Relaxed structures: P2Se

In P2Se, one P atom in 16 (next to 3 P) was replaced by Si, S or Pb. All runs used one cell of 24 atoms, in which the atoms and the lattice relaxed.

P2Se (P21/m), relaxed in rVV10 (our DFT code):
{"group": "P2_1/m", "cell": {"a": 5.418, "b": 3.462, "c": 7.457, "beta": 106.39}, "sites": [["P", "2e", 0.0315, 0.75, 0.6067], ["P", "2e", 0.3733, 0.25, 0.3564], ["Se", "2e", 0.301, 0.75, 0.1325]]}

P2Se (P21/m), relaxed in r2SCAN+rVV10 (our DFT code):
{"group": "P2_1/m", "cell": {"a": 5.273, "b": 3.391, "c": 7.473, "beta": 107.47}, "sites": [["P", "2e", 0.0322, 0.75, 0.6048], ["P", "2e", 0.3814, 0.25, 0.3668], ["Se", "2e", 0.3113, 0.75, 0.1458]]}

P2Se (P21/m), relaxed in HSE06+D3(BJ) (our DFT code):
{"group": "P2_1/m", "cell": {"a": 5.115, "b": 3.348, "c": 7.234, "beta": 108.1}, "sites": [["P", "2e", 0.0371, 0.75, 0.6076], ["P", "2e", 0.3852, 0.25, 0.3648], ["Se", "2e", 0.3119, 0.75, 0.1378]]}

Si substituting for P (next to 3 P) in P2Se (P21/m), 1 in 16, relaxed in r2SCAN+D3(BJ) (our DFT code):
24
Lattice="3.4067 0 6.8378 -5.2715 6.7685 0.3045 -5.2715 -6.7685 0.3045" pbc="T T T"
P -4.79 -3.369 0.673
P -4.863 0 0.69
P -4.79 3.369 0.673
P -1.616 0 0.798
P -7.014 -3.399 1.024
Si -9.859 0 1.012
P -7.159 0 1.046
P -7.014 3.399 1.024
Se -1.832 -1.711 2.325
Se -1.832 1.711 2.325
Se -7.058 -1.708 2.607
Se -7.058 1.708 2.607
Se 0.947 0 4.103
Se -4.28 -3.423 4.394
Se -4.377 0 4.384
Se -4.28 3.423 4.394
P 0.867 -1.682 5.689
P 0.867 1.682 5.689
P -4.407 -1.718 5.945
P -4.407 1.718 5.945
P -1.321 -5.043 6.024
P -1.372 -1.671 6.028
P -1.372 1.671 6.028
P -1.321 5.043 6.024

Si substituting for P (next to 3 P) in P2Se (P21/m), 1 in 16, relaxed in rVV10 (our DFT code):
24
Lattice="3.6363 0 6.9769 -5.4407 6.9199 0.218 -5.4407 -6.9199 0.218" pbc="T T T"
P -4.94 -3.442 0.61
P -4.979 0 0.601
P -4.94 3.442 0.61
P -1.656 0 0.847
Si -10.204 0 0.902
P -7.197 -3.468 0.996
P -7.287 0 1.004
P -7.197 3.468 0.996
Se -1.843 -1.751 2.405
Se -1.843 1.751 2.405
Se -7.218 -1.735 2.6
Se -7.218 1.735 2.6
Se 1.011 0 4.071
Se -4.362 -3.494 4.286
Se -4.485 0 4.279
Se -4.362 3.494 4.286
P 0.962 -1.718 5.689
P 0.962 1.718 5.689
P -4.488 -1.752 5.866
P -4.488 1.752 5.866
P -1.262 -5.165 6.085
P -1.304 -1.72 6.055
P -1.304 1.72 6.055
P -1.262 5.165 6.085

Si substituting for P (next to 3 P) in P2Se (P21/m), 1 in 16, relaxed in vdW-DF2 (VASP):
24
Lattice="4.2375 0 7.8055 -5.8015 6.9967 -0.0288 -5.8015 -6.9967 -0.0288" pbc="T T T"
P -5.237 0 0.336
P -5.206 -3.473 0.382
Si -10.939 0 0.413
P -5.206 3.473 0.382
P -7.473 -3.495 0.887
P -7.529 0 0.886
P -7.473 3.495 0.887
P -1.662 0 0.962
Se -7.442 -1.744 2.503
Se -7.442 1.744 2.503
Se -1.736 -1.775 2.553
Se -1.736 1.775 2.553
Se -4.576 -3.525 4.447
Se -4.576 3.525 4.447
Se -4.722 0 4.461
Se 1.13 0 4.481
P -4.633 -1.767 6.065
P 1.177 -1.737 6.107
P 1.177 1.737 6.107
P -4.633 1.767 6.065
P -1.094 -1.748 6.612
P -1.094 1.748 6.612
P -1.051 -5.208 6.655
P -1.051 5.208 6.655

Si substituting for P (next to 3 P) in P2Se (P21/m), 1 in 16, relaxed in r2SCAN+rVV10 (our DFT code):
24
Lattice="3.4255 0 6.8663 -5.2948 6.7838 0.3029 -5.2948 -6.7838 0.3029" pbc="T T T"
P -4.813 -3.377 0.672
P -4.882 0 0.687
P -4.813 3.377 0.672
P -1.619 0 0.801
P -7.042 -3.406 1.025
Si -9.903 0 1.013
P -7.181 0 1.046
P -7.042 3.406 1.025
Se -1.836 -1.716 2.33
Se -1.836 1.716 2.33
Se -7.082 -1.711 2.61
Se -7.082 1.711 2.61
Se 0.945 0 4.123
Se -4.3 -3.431 4.413
Se -4.399 0 4.403
Se -4.3 3.431 4.413
P 0.869 -1.686 5.712
P 0.869 1.686 5.712
P -1.323 -5.055 6.048
P -4.429 -1.722 5.966
P -1.373 -1.677 6.049
P -4.429 1.722 5.966
P -1.373 1.677 6.049
P -1.323 5.055 6.048

Si substituting for P (next to 3 P) in P2Se (P21/m), 1 in 16, relaxed in HSE06+D3(BJ) (our DFT code):
24
Lattice="3.2588 0 6.5994 -5.1002 6.7151 0.3226 -5.1002 -6.7151 0.3226" pbc="T T T"
P -4.615 -3.342 0.695
P -4.658 0 0.715
P -4.615 3.342 0.695
P -1.618 0 0.802
P -6.823 -3.372 1.047
Si -9.539 0 1.039
P -6.823 3.372 1.047
P -6.924 0 1.064
Se -1.808 -1.699 2.318
Se -1.808 1.699 2.318
Se -6.858 -1.693 2.614
Se -6.858 1.693 2.614
Se 0.928 0 3.907
Se -4.15 -3.392 4.22
Se -4.252 0 4.211
Se -4.15 3.392 4.22
P 0.844 -1.673 5.482
P 0.844 1.673 5.482
P -1.339 -5.001 5.819
P -4.266 -1.701 5.758
P -1.374 -1.658 5.828
P -4.266 1.701 5.758
P -1.374 1.658 5.828
P -1.339 5.001 5.819

S substituting for P (next to 3 P) in P2Se (P21/m), 1 in 16, relaxed in r2SCAN+D3(BJ) (our DFT code):
24
Lattice="3.4197 0 6.8519 -5.3424 6.7367 0.3309 -5.3424 -6.7367 0.3309" pbc="T T T"
P -4.86 -3.412 0.723
P -4.86 3.412 0.723
P -4.656 0 0.766
P -2.276 0 0.85
S -10.093 0 0.921
P -7.106 -3.374 1
P -7.043 0 1.017
P -7.106 3.374 1
Se -1.907 -1.707 2.308
Se -1.907 1.707 2.308
Se -7.172 -1.68 2.583
Se -7.172 1.68 2.583
Se 0.895 0 4.165
Se -4.419 -3.372 4.469
Se -4.403 0 4.464
Se -4.419 3.372 4.469
P 0.904 -1.708 5.736
P 0.904 1.708 5.736
P -1.341 -5.074 6.038
P -1.341 5.074 6.038
P -4.445 -1.693 6.053
P -1.316 -1.684 6.117
P -4.445 1.693 6.053
P -1.316 1.684 6.117

S substituting for P (next to 3 P) in P2Se (P21/m), 1 in 16, relaxed in rVV10 (our DFT code):
24
Lattice="3.6165 0 6.9638 -5.5163 6.8909 0.2696 -5.5163 -6.8909 0.2696" pbc="T T T"
P -5.006 -3.501 0.694
P -5.006 3.501 0.694
S -10.392 0 0.788
P -4.759 0 0.758
P -2.314 0 0.897
P -7.288 -3.458 1.005
P -7.211 0 1.026
P -7.288 3.458 1.005
Se -1.937 -1.742 2.389
Se -1.937 1.742 2.389
Se -7.352 -1.721 2.605
Se -7.352 1.721 2.605
Se 0.901 0 4.132
Se -4.555 -3.452 4.376
Se -4.57 0 4.362
Se -4.555 3.452 4.376
P 0.981 -1.743 5.726
P 0.981 1.743 5.726
P -4.563 -1.731 5.975
P -4.563 1.731 5.975
P -1.311 -5.184 6.062
P -1.311 5.184 6.062
P -1.263 -1.715 6.178
P -1.263 1.715 6.178

S substituting for P (next to 3 P) in P2Se (P21/m), 1 in 16, relaxed in r2SCAN+rVV10 (our DFT code):
24
Lattice="3.4375 0 6.8795 -5.366 6.7503 0.3301 -5.366 -6.7503 0.3301" pbc="T T T"
P -4.882 -3.42 0.725
P -4.882 3.42 0.725
P -4.671 0 0.77
S -10.136 0 0.918
P -2.287 0 0.854
P -7.134 -3.381 1.002
P -7.068 0 1.018
P -7.134 3.381 1.002
Se -1.914 -1.711 2.313
Se -1.914 1.711 2.313
Se -7.2 -1.683 2.586
Se -7.2 1.683 2.586
Se 0.894 0 4.184
Se -4.441 -3.378 4.487
Se -4.425 0 4.482
Se -4.441 3.378 4.487
P 0.907 -1.712 5.757
P 0.907 1.712 5.757
P -1.343 -5.085 6.06
P -4.467 -1.697 6.074
P -1.315 -1.687 6.142
P -4.467 1.697 6.074
P -1.315 1.687 6.142
P -1.343 5.085 6.06

S substituting for P (next to 3 P) in P2Se (P21/m), 1 in 16, relaxed in HSE06+D3(BJ) (our DFT code):
24
Lattice="3.2779 0 6.6446 -5.162 6.6628 0.3414 -5.162 -6.6628 0.3414" pbc="T T T"
P -4.672 -3.36 0.733
P -4.672 3.36 0.733
P -4.527 0 0.766
P -2.14 0 0.808
P -6.892 -3.335 1.03
S -9.732 0 0.977
P -6.88 0 1.011
P -6.892 3.335 1.03
Se -1.845 -1.682 2.296
Se -1.845 1.682 2.296
Se -6.954 -1.657 2.59
Se -6.954 1.657 2.59
Se 0.865 0 3.991
Se -4.259 -3.333 4.316
Se -4.262 0 4.31
Se -4.259 3.333 4.316
P 0.865 -1.681 5.552
P 0.865 1.681 5.552
P -1.341 -5.019 5.87
P -4.278 -1.667 5.89
P -1.343 -1.664 5.914
P -4.278 1.667 5.89
P -1.343 1.664 5.914
P -1.341 5.019 5.87

Pb substituting for P (next to 3 P) in P2Se (P21/m), 1 in 16, relaxed in r2SCAN+D3(BJ) (our DFT code):
24
Lattice="3.5389 0 6.8865 -5.4905 6.774 0.3158 -5.4905 -6.774 0.3158" pbc="T T T"
P -5.036 -3.391 0.622
P -5.036 3.391 0.622
P -4.909 0 0.66
P -2.012 0 0.721
P -7.274 -3.41 1.013
P -7.149 0 1.009
P -7.274 3.41 1.013
Pb -10.274 0 1.475
Se -2.043 -1.745 2.308
Se -2.043 1.745 2.308
Se -7.218 -1.691 2.586
Se -7.218 1.691 2.586
Se 0.937 0 4.232
Se -4.365 -3.453 4.481
Se -4.611 0 4.464
Se -4.365 3.453 4.481
P 0.819 -1.698 5.789
P 0.819 1.698 5.789
P -1.361 -4.981 5.971
P -4.669 -1.741 6.016
P -4.669 1.741 6.016
P -1.361 4.981 5.971
P -1.421 -1.677 6.06
P -1.421 1.677 6.06

Pb substituting for P (next to 3 P) in P2Se (P21/m), 1 in 16, relaxed in rVV10 (our DFT code):
24
Lattice="3.7609 0 7.0037 -5.6069 6.9674 0.2039 -5.6069 -6.9674 0.2039" pbc="T T T"
P -5.123 -3.47 0.538
P -5.123 3.47 0.538
P -5.019 0 0.576
P -2.023 0 0.819
P -7.399 -3.489 0.962
P -7.285 0 0.98
P -7.399 3.489 0.962
Pb -10.456 0 1.221
Se -2.048 -1.794 2.392
Se -2.048 1.794 2.392
Se -7.312 -1.74 2.573
Se -7.312 1.74 2.573
Se 1.07 0 4.191
Se -4.367 -3.565 4.295
Se -4.682 0 4.268
Se -4.367 3.565 4.295
P -4.683 -1.793 5.842
P 0.963 -1.747 5.758
P 0.963 1.747 5.758
P -4.683 1.793 5.842
P -1.287 -5.083 5.967
P -1.287 5.083 5.967
P -1.314 -1.715 6.066
P -1.314 1.715 6.066

Pb substituting for P (next to 3 P) in P2Se (P21/m), 1 in 16, relaxed in vdW-DF2 (VASP):
24
Lattice="4.2962 0 7.7988 -5.9182 7.0752 -0.0263 -5.9182 -7.0752 -0.0263" pbc="T T T"
P -5.331 -3.499 0.318
P -5.28 0 0.312
P -5.331 3.499 0.318
Pb -10.938 0 0.801
P -7.61 -3.516 0.86
P -7.533 0 0.897
P -7.61 3.516 0.86
P -1.952 0 0.992
Se -7.484 -1.767 2.497
Se -1.915 -1.824 2.537
Se -7.484 1.767 2.497
Se -1.915 1.824 2.537
Se -4.608 -3.624 4.434
Se -4.608 3.624 4.434
Se -4.954 0 4.453
Se 1.204 0 4.561
P -4.828 -1.809 6.042
P -4.828 1.809 6.042
P 1.155 -1.777 6.133
P 1.155 1.777 6.133
P -1.107 -5.163 6.554
P -1.139 -1.74 6.592
P -1.139 1.74 6.592
P -1.107 5.163 6.554

Pb substituting for P (next to 3 P) in P2Se (P21/m), 1 in 16, relaxed in r2SCAN+rVV10 (our DFT code):
24
Lattice="3.5523 0 6.9092 -5.5059 6.7902 0.314 -5.5059 -6.7902 0.314" pbc="T T T"
P -5.049 -3.398 0.622
P -5.049 3.398 0.622
P -4.924 0 0.66
P -2.012 0 0.722
P -7.292 -3.417 1.014
P -7.17 0 1.01
P -7.292 3.417 1.014
Pb -10.3 0 1.471
Se -2.043 -1.749 2.311
Se -2.043 1.749 2.311
Se -7.238 -1.695 2.59
Se -7.238 1.695 2.59
Se 0.938 0 4.245
Se -4.378 -3.462 4.493
Se -4.628 0 4.477
Se -4.378 3.462 4.493
P 0.824 -1.701 5.805
P 0.824 1.701 5.805
P -1.363 -4.992 5.991
P -4.682 -1.746 6.031
P -4.682 1.746 6.031
P -1.363 4.992 5.991
P -1.421 -1.681 6.079
P -1.421 1.681 6.079
